Crystal record: Sn2AsS (R-3m)

This crystal was modelled from Sn2AsTe (R-3m) by replacing Te by S.

Method
PBEsol: plane-wave DFT (our DFT code), gave the structure
MACE-MPA-0: machine-learned potential, relaxed for itself

Computing times, on virtual CPUs of a shared Intel Xeon server
Method | k-points | One run
PBEsol (our DFT code) | 11×11×11 | 31 s on 1 CPU
r2SCAN (our DFT code) | 11×11×11 | 75 s on 1 CPU
SCAN+rVV10 (VASP) | 11×11×11 | not given
HSE06 (our DFT code) | 9×9×9 | 46 s on 6 CPUs
HISS (our DFT code) | 9×9×9 | 53 s on 6 CPUs
MACE-MPA-0 | n/a | under 1 s on 1 CPU
One run is the wall time to compute the 4-atom cell from scratch, at fixed geometry with those k-points, plus any analysis of its bands, orbitals and charges, which differs between methods.

PBEsol: This metal's shear constants change too much with the k-mesh or smearing to give. The formation energy's elemental references include the S8 molecule. The plasma energy is the unscreened one, from the bands' slopes on the Fermi surface, which was sampled on a fine grid of its own, and not on the k-mesh. It is not the plasmon's energy, which is shifted by transitions between bands. Among metals that have been measured, Drude fits to optical data mostly come within 10% of such values for simple and noble metals. They are up to about 40% lower for transition metals and their compounds, and lower still for strongly correlated ones. The mean over directions is a root mean square. The product ρλ of resistivity and mean free path follows from the Fermi surface alone, which was sampled on a fine grid of its own, and not on the k-mesh. It assumes one mean free path λ for all electrons, and gives neither ρ nor λ by itself. The smaller it is, the less resistivity a thin film's or wire's surfaces add. As a guide to real films it is rough: among metals that have been measured, fits to resistivity against thickness match it for some, and are larger for most, at times tenfold. The mean over directions is a harmonic one.

Structure
The crystal is trigonal (R-3m). Its primitive cell in extended XYZ format, in Å:
4
Lattice="-4.0233 0 0 2.0116 -3.4842 0 2.0116 1.1614 6.6492" pbc="T T T"
As 0 0 0
Sn 0 0 5.01
Sn 0 -2.323 1.639
S 2.012 -1.161 3.325

Stability
At 0 K, PBEsol finds an imaginary vibration in a supercell of 256 atoms, which may only come from too few k-points, though local-orbital LDA in the program CP2K finds no imaginary vibration at the zone centre.

Properties
Property | PBEsol | MACE-MPA-0
Formation energy (eV/atom) | −0.237 | −0.201
Volume per atom (Å³) | 23.30 | 24.40
Drude plasma energy (mean over directions), in eV | 6.02 | n/a
Resistivity times mean free path, ρλ (mean over directions), in 10⁻¹⁶ Ω m² | 11.1 | n/a

It has no band gap in PBEsol, and the states at the Fermi level are mainly As p, S p and Sn s. It has none in HSE06 or HISS either.